Computed properties of V4Se3S (Pm)

This crystal was derived from VS (Pnma) by replacing 75% of the S by Se in an ordered pattern.

Method
r2SCAN: meta-GGA DFT (VASP), gave the structure
PBEsol: plane-wave DFT (VASP), relaxed for itself
PET-OMat-S: machine-learned potential, relaxed for itself

Computing times, on virtual CPUs of a shared Intel Xeon server
Method | k-points | One run
r2SCAN (VASP) | 7×12×7 | 3.4 min on 4 CPUs
PBEsol (VASP) | 7×12×7 | 3 min on 2 CPUs
PET-OMat-S | n/a | under 1 s on 1 CPU
One run is the wall time to compute the 8-atom cell from scratch, at fixed geometry with those k-points, plus any analysis of its bands, orbitals and charges, which differs between methods.

The formation energy's elemental references include the S8 molecule. Optical values are for the mean permittivity over polarisations, from direct transitions, broadened by 0.1 eV or more, and lack excitons, local fields and phonons. They have a k-mesh of their own (10×18×10), which can leave them a few per cent off. Free electrons have Gaussian fillings of 0.2 eV here, and an assumed damping of 0.1 eV. In tests on known metals, the reflectance of orange or red light was typically 5 points off, but up to 30 in coloured ones such as copper and gold. In tests on known crystals, the index and extinction at 193 nm were typically 0.1 off, and at times 0.6.

Structure
{"space_group": "Pm (No. 6)", "abc_angstrom": [5.907, 3.335, 6.245], "angles": [90, 90.65, 90], "sites": [["Se", "1b", 0.5761, 0.5, 0.2103], ["Se", "1a", 0.4254, 0, 0.7957], ["Se", "1a", 0.0712, 0, 0.2936], ["S", "1b", 0.927, 0.5, 0.711], ["V", "1b", 0.1647, 0.5, 0.0119], ["V", "1a", 0.833, 0, 0.9685], ["V", "1a", 0.6766, 0, 0.4893], ["V", "1b", 0.326, 0.5, 0.5197]]}

Stability
At 0 K, PET-OMat-S finds no imaginary vibration in a supercell of 16 atoms. Its r2SCAN energy of mixing from VS and VSe in the Pnma structure is +16 meV/atom.

Properties
Property | r2SCAN | PBEsol | PET-OMat-S
Formation energy (eV/atom) | −0.755 | −0.734 | −0.621
Volume per atom (Å³) | 15.38 | 14.64 | 15.47
Reflectance at 589 nm (%) | 47.7 | 53.0 | n/a
Refractive index at 589 nm | 3.35 | 3.35 | n/a
Extinction coefficient at 193 nm | 2.29 | 2.45 | n/a

It has no band gap in r2SCAN, and the states at the Fermi level are mainly V d.